ScGaAl2Sb4 (Cm)

ScGaAl2Sb4 was derived from InGaAl2As4 (Cm; itself made from AlAs by substitution) by replacing As by Sb, then replacing In by Sc.

How was it computed?
r2SCAN: meta-GGA DFT (VASP), gave the structure
PBE: plane-wave DFT (VASP), relaxed for itself
PET-MAD-S 1.6: machine-learned potential, relaxed for itself

Computing times, on virtual CPUs of a shared server
Method | k-points | One run
r2SCAN (VASP) | 9×9×5 | not given
r2SCAN (GPAW) | 9×9×5 | 20 min on 8 CPUs
PBE (VASP) | 9×9×5 | not given
rSCAN (VASP) | 9×9×5 | not given
PET-MAD-S 1.6 | n/a | under 1 s on 1 CPU
One run is the wall time to compute the 8-atom cell from scratch, at fixed geometry with those k-points, plus any analysis of its bands, orbitals and charges, which differs between methods.

Where are the atoms?
The crystal is monoclinic (Cm). Its primitive cell in POSCAR format:
ScGaAl2Sb4
1.0
7.4323 -2.1987 0.0473
7.4323 2.1987 0.0473
-1.3024 0 7.5963
Al Ga Sb Sc
2 1 4 1
Direct
0.5009 0.5009 0.4982
0.2451 0.2451 0.7432
0.7541 0.7541 0.2546
0.5724 0.5724 0.2036
0.3161 0.3161 0.4382
0.0624 0.0624 0.6771
0.8019 0.8019 0.9321
0.9971 0.9971 0.0029

Sc has 4 Sb at 2.81 to 2.86 Å; Al has 4 Sb at 2.66 to 2.73 Å; Ga has 4 Sb at 2.67 to 2.69 Å.

What does the calculation predict?
Property | r2SCAN | PBE | PET-MAD-S 1.6
Band gap (eV) | 1.01 | 0.70 | n/a
Formation energy (eV/atom) | −0.298 | −0.193 | −0.291
Volume per atom (Å³) | 31.07 | 31.80 | 31.07
Harmonic-mean hole mass (m_e) | 0.38 | 0.36 | n/a

In r2SCAN the gap is nearly direct; the valence edge is mainly Sb p; the conduction edge is mainly Sc d and Ga s.

What is known of its stability?
At 0 K, PET-MAD-S 1.6 finds a vibration that is very soft or unstable.